Relaxed structures: Zr4Pt4SiGe3

Superlattices of Zr4Pt4SiGe3 and Ta4Pt4SiGe3 were built with (010) interfaces. Each has n planes of Zr and then n of Ta, and n was varied. Indices refer to the conventional cell of the ordered crystal (Pm). Each stands free: its atoms and lattice relaxed, so the two kinds of layer share one in-plane lattice. The two pure crystals are given unstrained, in the same structure.

Zr2Ta2Pt4SiGe3 (Pm), 1 + 1 superlattice, relaxed in PBEsol (VASP):
{"group": "Pm", "cell": {"a": 6.495, "b": 3.924, "c": 7.545, "beta": 90.02}, "sites": [["Ge", "1a", 0.259, 0, 0.871], ["Ge", "1a", 0.7586, 0, 0.6314], ["Ge", "1b", 0.241, 0.5, 0.3816], ["Pt", "1a", 0.1459, 0, 0.5628], ["Pt", "1a", 0.6537, 0, 0.9462], ["Pt", "1b", 0.36, 0.5, 0.0632], ["Pt", "1b", 0.8433, 0.5, 0.4258], ["Si", "1b", 0.7413, 0.5, 0.1152], ["Ta", "1b", 0.4707, 0.5, 0.6806], ["Ta", "1b", 0.9693, 0.5, 0.8236], ["Zr", "1a", 0.0283, 0, 0.1737], ["Zr", "1a", 0.5288, 0, 0.325]]}

Zr2Ta2Pt4SiGe3 (P1), 2 + 2 superlattice, relaxed in PBEsol (VASP):
24
Lattice="0.0257 -6.4966 0.0039 -7.5401 -0.014 0.0017 0.0017 0.0047 -7.8476" pbc="T T T"
Pt -7.136 -4.265 -6.859
Zr -2.41 -3.433 -6.863
Pt -4.211 -0.965 -6.854
Zr -1.333 -0.179 -6.864
Ge -4.714 -4.943 -6.814
Ge -6.581 -1.696 -6.822
Ta -6.204 -6.294 -4.9
Pt -3.17 -5.492 -4.886
Si -0.873 -4.826 -4.864
Ta -5.102 -3.06 -4.906
Pt -0.483 -2.345 -4.89
Ge -2.84 -1.587 -4.86
Ge -4.69 -4.915 -2.985
Ge -6.617 -1.662 -2.98
Pt -4.252 -0.958 -2.954
Pt -7.11 -4.244 -2.945
Ta -2.416 -3.452 -2.936
Ta -1.319 -0.176 -2.937
Zr -6.172 -6.322 -0.98
Pt -3.215 -5.487 -0.989
Si -0.913 -4.799 -1.02
Zr -5.116 -3.079 -0.979
Pt -0.458 -2.333 -0.992
Ge -2.817 -1.559 -1.025
